Relaxed structures: InAsS4

Sheets with different numbers of (100) layers were taken from layered InAsS4, stacked as in the bulk. Indices refer to the conventional cell of the ordered crystal (P2/m). Each sheet stands free in vacuum, and its atoms and in-plane lattice relaxed.

InAsS4 (P2/m), relaxed in PBE+D3(BJ) (VASP):
{"group": "P2/m", "cell": {"a": 5.568, "b": 3.529, "c": 6.249, "beta": 91.84}, "sites": [["As", "1f", 0, 0.5, 0.5], ["In", "1a", 0, 0, 0], ["S", "2m", 0.2573, 0, 0.6563], ["S", "2n", 0.2637, 0.5, 0.2003]]}

A sheet of InAsS4 (P2/m), 1 layer, relaxed in PBE+D3(BJ) (VASP):
6
Lattice="3.4905 0 0 0 6.2607 0 0 0 15.9346" pbc="T T F"
S 1.745 1.226 6.508
S 0 4.06 6.515
In 0 0 7.967
As 1.745 3.13 7.967
S 0 2.2 9.42
S 1.745 5.034 9.426

A sheet of InAsS4 (P2/m), 2 layers, relaxed in PBE+D3(BJ) (VASP):
12
Lattice="3.5173 0 0 0 6.2453 0 0 0 21.4969" pbc="T T F"
S 1.759 1.201 6.517
S 0 4.042 6.531
As 1.759 3.091 7.974
In 0 6.234 7.975
S 0 2.185 9.413
S 1.759 5.019 9.448
S 1.759 1.406 12.049
S 0 4.24 12.084
In 0 0.191 13.522
As 1.759 3.334 13.523
S 0 2.383 14.966
S 1.759 5.224 14.98
